Relaxed structures: CaMoO4

In CaMoO4, every Ca atom was replaced by Mg, Mn or Cu. Each began in the structure of CaMoO4, and the atoms and the lattice relaxed within its symmetry.

CaMoO4 (P4/nbm), relaxed in r2SCAN (VASP):
{"group": "P4/nbm", "origin": 2, "cell": {"a": 5.578, "c": 4.957}, "sites": [["Ca", "2a", 0.25, 0.25, 0], ["Mo", "2d", 0.25, 0.75, 0.5], ["O", "8m", 0.0762, 0.5762, 0.269]]}

MgMoO4 (P4/nbm), unstable to distortion according to a learned potential, relaxed in r2SCAN (VASP):
{"group": "P4/nbm", "origin": 2, "cell": {"a": 5.172, "c": 4.781}, "sites": [["Mg", "2a", 0.25, 0.25, 0], ["Mo", "2d", 0.25, 0.75, 0.5], ["O", "8m", 0.0636, 0.5636, 0.2549]]}

MnMoO4 (P4/nbm), spin-polarized, not the ground state, unstable to distortion according to a learned potential, relaxed in PBEsol (VASP):
{"group": "P4/nbm", "origin": 2, "cell": {"a": 5.176, "c": 4.818}, "sites": [["Mn", "2a", 0.25, 0.25, 0], ["Mo", "2d", 0.25, 0.75, 0.5], ["O", "8m", 0.0622, 0.5622, 0.2558]]}

CuMoO4 (P4/nbm), spin-polarized, unstable to distortion according to a learned potential, relaxed in PBEsol (VASP):
{"group": "P4/nbm", "origin": 2, "cell": {"a": 5.077, "c": 4.794}, "sites": [["Cu", "2a", 0.25, 0.25, 0], ["Mo", "2d", 0.25, 0.75, 0.5], ["O", "8m", 0.0571, 0.5571, 0.2552]]}

MnMoO4 (P4/nbm), held on the lattice of CaMoO4, spin-polarized, relaxed in r2SCAN (VASP):
{"group": "P4/nbm", "origin": 2, "cell": {"a": 5.579, "c": 4.957}, "sites": [["Mn", "2a", 0.25, 0.25, 0], ["Mo", "2d", 0.25, 0.75, 0.5], ["O", "8m", 0.0759, 0.5759, 0.2642]]}

MnMoO4 (P4/nbm), held on the lattice of CaMoO4, spin-polarized, relaxed in PBEsol (VASP):
{"group": "P4/nbm", "origin": 2, "cell": {"a": 5.532, "c": 4.943}, "sites": [["Mn", "2a", 0.25, 0.25, 0], ["Mo", "2d", 0.25, 0.75, 0.5], ["O", "8m", 0.0743, 0.5743, 0.263]]}
